Relaxed structures: PbSn2Te3

One point defect at a time was put into PbSn2Te3: Pb-on-Sn antisite; Te vacancy (site 1 of 2); Pb vacancy. The perfect cell has 30 atoms. Its lattice was held, and the atoms relaxed.

A neutral Pb-on-Sn antisite in PbSn2Te3 (Immm), 30-atom cell, relaxed in r2SCAN (doubtful: the cells may differ in a second way, such as a distortion that only some of them made, so their differences needn't come from the stated change):
30
Lattice="-6.8156 -3.2129 -6.8225 -6.8156 -3.2129 6.8225 -9.0875 6.4259 0" pbc="T T T"
Te -11.37 0.005 -6.681
Sn -13.649 -0.007 -4.634
Sn -9.087 0 -4.638
Te -9.085 -3.211 -4.397
Te -13.631 3.213 -4.392
Sn -11.347 -3.216 -2.367
Sn -6.813 -3.185 -2.351
Sn -11.362 3.185 -2.351
Te -15.922 0.049 -2.255
Te -11.359 -0.013 -2.25
Te -6.815 0.013 -2.25
Pb -18.187 0.007 -0.11
Pb -13.641 0 -0.117
Pb -9.087 0 -0.111
Pb -4.534 0 -0.117
Te -13.621 -3.218 0.141
Te -9.083 -3.21 0.121
Te -13.631 3.213 0.109
Te -9.092 3.21 0.121
Sn -11.341 -3.206 2.188
Sn -6.812 -3.208 2.166
Sn -11.362 3.208 2.166
Te -15.906 -0.002 2.426
Te -11.412 0.002 2.39
Te -6.763 -0.002 2.39
Sn -13.643 0.003 4.456
Pb -9.087 0 4.5
Te -9.068 -3.262 4.568
Te -13.631 3.213 4.568
Pb -15.891 3.206 6.712

A neutral Pb-on-Sn antisite in PbSn2Te3 (Immm), 30-atom cell, relaxed in PBEsol:
30
Lattice="-6.725 -3.1705 -6.7333 -6.725 -3.1705 6.7333 -8.9667 6.341 0" pbc="T T T"
Te -11.247 0.001 -6.684
Sn -13.462 -0.007 -4.506
Sn -8.967 0 -4.515
Te -8.96 -3.17 -4.412
Te -13.45 3.17 -4.407
Te -15.711 0.047 -2.297
Te -11.208 -0.002 -2.295
Te -6.726 0.002 -2.295
Sn -11.192 -3.177 -2.24
Sn -6.733 -3.157 -2.242
Sn -11.2 3.157 -2.242
Te -13.412 -3.171 0.05
Te -8.962 -3.175 0.018
Pb -17.941 -0.001 -0.007
Pb -13.467 -0.006 -0.03
Pb -8.967 0 -0.017
Pb -4.466 0.006 -0.03
Te -13.45 3.17 0.01
Te -8.971 3.175 0.018
Sn -11.197 -3.164 2.227
Sn -15.683 3.173 2.208
Sn -11.217 3.168 2.208
Te -15.698 -0.001 2.321
Te -11.25 0.003 2.285
Te -6.683 -0.003 2.285
Te -8.947 -3.217 4.437
Te -13.45 3.17 4.441
Sn -13.466 0.007 4.494
Pb -8.967 0 4.493
Pb -15.684 3.171 6.726

A neutral Te vacancy (site 1 of 2) in PbSn2Te3 (Immm), 30-atom cell, relaxed in r2SCAN:
{"group": "C2/m", "cell": {"a": 15.07, "b": 13.645, "c": 11.13, "beta": 119.5}, "sites": [["Pb", "2c", 0, 0, 0.5], ["Pb", "4i", 0.089, 0.5, 0.8891], ["Pb", "4i", 0.1789, 0, 0.2622], ["Sn", "4h", 0, 0.3363, 0.5], ["Sn", "8j", 0.1003, 0.1593, 0.8968], ["Sn", "8j", 0.1999, 0.3328, 0.3003], ["Te", "4g", 0, 0.3289, 0], ["Te", "4i", 0.1088, 0.5, 0.4201], ["Te", "4i", 0.2039, 0, 0.8017], ["Te", "8j", 0.1011, 0.1671, 0.3945], ["Te", "8j", 0.1966, 0.3225, 0.8018]]}

A neutral Te vacancy (site 1 of 2) in PbSn2Te3 (Immm), 30-atom cell, relaxed in PBEsol:
{"group": "C2/m", "cell": {"a": 14.87, "b": 13.467, "c": 10.982, "beta": 119.49}, "sites": [["Pb", "2c", 0, 0, 0.5], ["Pb", "4i", 0.0902, 0.5, 0.8852], ["Pb", "4i", 0.1802, 0, 0.2528], ["Sn", "4h", 0, 0.33, 0.5], ["Sn", "8j", 0.0972, 0.1573, 0.9026], ["Sn", "8j", 0.2003, 0.3371, 0.3027], ["Te", "4g", 0, 0.3282, 0], ["Te", "4i", 0.1108, 0.5, 0.4248], ["Te", "4i", 0.2049, 0, 0.8025], ["Te", "8j", 0.1015, 0.166, 0.3936], ["Te", "8j", 0.195, 0.3201, 0.8032]]}

A neutral Pb vacancy in PbSn2Te3 (Immm), 30-atom cell, relaxed in r2SCAN:
{"group": "C2/m", "cell": {"a": 15.07, "b": 13.645, "c": 11.13, "beta": 119.5}, "sites": [["Pb", "4i", 0.1112, 0.5, 0.422], ["Pb", "4i", 0.1998, 0, 0.8065], ["Sn", "4g", 0, 0.3397, 0], ["Sn", "8j", 0.0996, 0.159, 0.3892], ["Sn", "8j", 0.1938, 0.3261, 0.8009], ["Te", "2c", 0, 0, 0.5], ["Te", "4h", 0, 0.3301, 0.5], ["Te", "4i", 0.0978, 0.5, 0.8995], ["Te", "4i", 0.1899, 0, 0.2906], ["Te", "8j", 0.0991, 0.1733, 0.8986], ["Te", "8j", 0.2, 0.3273, 0.298]]}

A neutral Pb vacancy in PbSn2Te3 (Immm), 30-atom cell, relaxed in PBEsol:
{"group": "C2/m", "cell": {"a": 14.87, "b": 13.467, "c": 10.982, "beta": 119.49}, "sites": [["Pb", "4i", 0.1111, 0.5, 0.4212], ["Pb", "4i", 0.1999, 0, 0.8063], ["Sn", "4g", 0, 0.3377, 0], ["Sn", "8j", 0.0993, 0.1603, 0.3909], ["Sn", "8j", 0.1962, 0.3292, 0.8025], ["Te", "2c", 0, 0, 0.5], ["Te", "4h", 0, 0.3274, 0.5], ["Te", "4i", 0.0971, 0.5, 0.8973], ["Te", "4i", 0.1908, 0, 0.287], ["Te", "8j", 0.0993, 0.1726, 0.9012], ["Te", "8j", 0.2006, 0.3285, 0.2999]]}
